Crystal record: W4Mo2C3 (Cm)

The starting structure is that of W2C (P-31m), with 1/3 of the W replaced by Mo in one ordered arrangement.

Method
Structure relaxed by r2SCAN in our DFT code. Also run on that structure: the hybrid HSE06 (our DFT code). Relaxed separately: PBEsol (our DFT code) and the machine-learned potential MACE-MPA-0.

Computing times, on virtual CPUs of a shared AMD EPYC server
Method | k-points | One run
r2SCAN (our DFT code) | 8×8×7 | 2.3 min on 1 CPU
r2SCAN (VASP) | 8×8×7 | not given
PBEsol (our DFT code) | 8×8×7 | 78 s on 1 CPU
r2SCAN+rVV10 (our DFT code) | 8×8×7 | 2.2 min on 2 CPUs
OFR2 (VASP) | 8×8×7 | not given
HSE06 (our DFT code) | 8×8×7 | 82 s on 8 CPUs
MACE-MPA-0 | n/a | under 1 s on 1 CPU
One run is the wall time to compute the 9-atom cell from scratch, at fixed geometry with those k-points, plus any analysis of its bands, orbitals and charges, which differs between methods.

The formation energy's elemental references include diamond-cubic C. HSE06 tends to make a metal's bands too wide and its moments too large, so a GGA is often nearer to measurement. The density of states is a broadened average over interpolated bands, and can be 20% or more from the value at the Fermi level itself.

Structure
The crystal is monoclinic (Cm). Its primitive cell in POSCAR format:
W4Mo2C3
1.0
2.6149 -4.5193 -0.0018
2.6149 4.5193 -0.0018
-0.0033 0 4.7436
C Mo W
3 2 4
Direct
0.0011 0.0011 0.0007
0.3347 0.6661 0.5001
0.6661 0.3347 0.5001
0.6681 0.9993 0.2479
0.9993 0.6681 0.2479
0.3322 0.9998 0.7496
0.9998 0.3322 0.7496
0.6646 0.6646 0.7583
0.3341 0.3341 0.2459

Properties
Property | r2SCAN | HSE06 | PBEsol | MACE-MPA-0
Formation energy (eV/atom) | −0.079 | n/a | −0.126 | −0.099
Volume per atom (Å³) | 12.46 | n/a | 12.29 | 12.67
Bulk modulus (GPa) | n/a | n/a | 345 | 360
Density of states at E_F (states/eV per atom) | 0.57 | 0.48 | 0.59 | n/a
Shear modulus (GPa) | n/a | n/a | 172 | 133
Debye temperature from elasticity (K) | n/a | n/a | 497 | 441

It has no band gap in r2SCAN, and the states at the Fermi level are mainly W d and Mo d. It has none in HSE06 either.

Stability
At 0 K, PBEsol finds no imaginary vibration at the zone centre.